Sr2ZnSbBi (Cmc21)

Sr2ZnSbBi was derived from Sr2ZnAsBi (Cmc21) by replacing As by Sb.

Structure relaxed by r2SCAN in our DFT code. Also run on that structure: the hybrid HSE06 (VASP). Relaxed separately: PBEsol (our DFT code).

Computing times, on virtual CPUs of a shared AMD EPYC server
Method | k-points | One run
r2SCAN (our DFT code) | 6×4×6 | 2.3 min on 1 CPU
PBEsol (our DFT code) | 6×4×6 | 76 s on 1 CPU
r2SCAN+D3(BJ) (VASP) | 6×4×6 | not given
PBE0 (our DFT code) | 4×2×4 | 2 min on 2 CPUs
HSE06 (VASP) | 4×2×4 | not given
One run is the wall time to compute the 10-atom cell from scratch, at fixed geometry with those k-points, plus any analysis of its bands, orbitals and charges, which differs between methods. Semilocal runs correct the energies, forces and stresses of PBE0 (our DFT code) for a coarse k-mesh, and a single run's time leaves them out.

An atom moved by 0.8 Å as the cell relaxed, so its bonds may not be those that it was built with. Spin-orbit coupling is left out of the properties listed below, though the crystal holds Bi and Sb.

The crystal is orthorhombic (Cmc21). Its primitive cell in POSCAR format:
Sr2ZnSbBi
1.0
4.7278 0 0
0 0 7.8328
2.3639 -8.9231 0
Zn Sb Sr Bi
2 2 4 2
Direct
0.4128 0.6439 0.1744
0.5872 0.1439 0.8256
0.4349 0.2825 0.1301
0.5651 0.7825 0.8699
0.0233 0.4955 0.9533
0.9767 0.9955 0.0467
0.2033 0.803 0.5934
0.7967 0.303 0.4066
0.1659 0.2302 0.6681
0.8341 0.7302 0.3319

Property | Method and value
Band gap (eV) | r2SCAN gives 0.49, HSE06 gives 0.66, PBEsol gives 0.23
Formation energy (eV/atom) | r2SCAN gives −0.923, PBEsol gives −0.766
Volume per atom (Å³) | r2SCAN gives 33.04, PBEsol gives 31.69
Bulk modulus (GPa) | PBEsol gives 33
Harmonic-mean electron mass (m_e) | r2SCAN gives 0.089
Harmonic-mean hole mass (m_e) | r2SCAN gives 0.17

In r2SCAN the gap is direct; the valence edge is mainly Sb p and Bi p. PBE0 typically makes a semiconductor's gap 0.5 eV too wide. The hybrid PBE0 in our DFT code disagrees on the band gap, giving 1.22 eV.

At 0 K, r2SCAN finds no imaginary vibration at the zone centre.